Computed properties of TiCoPtRu (Pmmm)

This crystal was modelled from TiCoPtAl (Pmmm; itself made from TiAl3 by substitution) by replacing Al by Ru.

Method
Quantum ESPRESSO relaxed the cell in PBEsol, with GBRV 1.5 ultrasoft PBEsol pseudopotentials, cutoffs of 45 Ry for the orbitals and 360 Ry for the density, and Gaussian smearing of 0.1 eV. A copy was also relaxed with the machine-learned potential MACE-MPA-0, r2SCAN (VASP) and PBE (VASP).

Computing times, on virtual CPUs of a shared server
Method | k-points | One run
PBEsol (Quantum ESPRESSO) | 10×9×9 | 77 s on 6 CPUs
PBE (VASP) | 10×9×9 | not given
r2SCAN (VASP) | 10×9×9 | not given
MACE-MPA-0 | n/a | under 1 s on 1 CPU
One run is the wall time to compute the 4-atom cell from scratch, at fixed geometry with those k-points, plus any analysis of its bands, orbitals and charges, which differs between methods.

The density of states is a broadened average over interpolated bands, and can be 20% or more from the value at the Fermi level itself. The properties listed below are for a state with no moment on Co. The Fermi velocity is from interpolated bands, which at times puts it 10 to 20% too low.

Structure
The crystal is orthorhombic, Pmmm (No. 47), with a = 3.647 Å, b = 3.740 Å, c = 3.851 Å. Its sites are Ru 1f (1/2, 1/2, 0); Ti 1a (0, 0, 0); Co 1g (0, 1/2, 1/2); Pt 1d (1/2, 0, 1/2).

Properties
Formation energy (eV/atom): PBEsol gives −0.495, MACE-MPA-0 gives −0.493
Volume per atom (Å³): PBEsol gives 13.13, MACE-MPA-0 gives 13.85, r2SCAN gives 13.41, PBE gives 13.65
Bulk modulus (GPa): MACE-MPA-0 gives 221
Density of states at E_F (states/eV per atom): PBEsol gives 0.96, r2SCAN gives 0.86, PBE gives 1.02
Highest phonon at Γ (cm⁻¹): MACE-MPA-0 gives 226
Mean Fermi velocity (10⁵ m/s): PBEsol gives 3.5, r2SCAN gives 3.7, PBE gives 3.3

It has no band gap in PBEsol, and the states at the Fermi level are mainly Co d and Ru d.

Stability
At 0 K, local-orbital PBE in the program CP2K finds no imaginary vibration at the zone centre, though MACE-MPA-0 finds it unstable, with imaginary vibration in a supercell of 32 atoms (down to 60i cm⁻¹).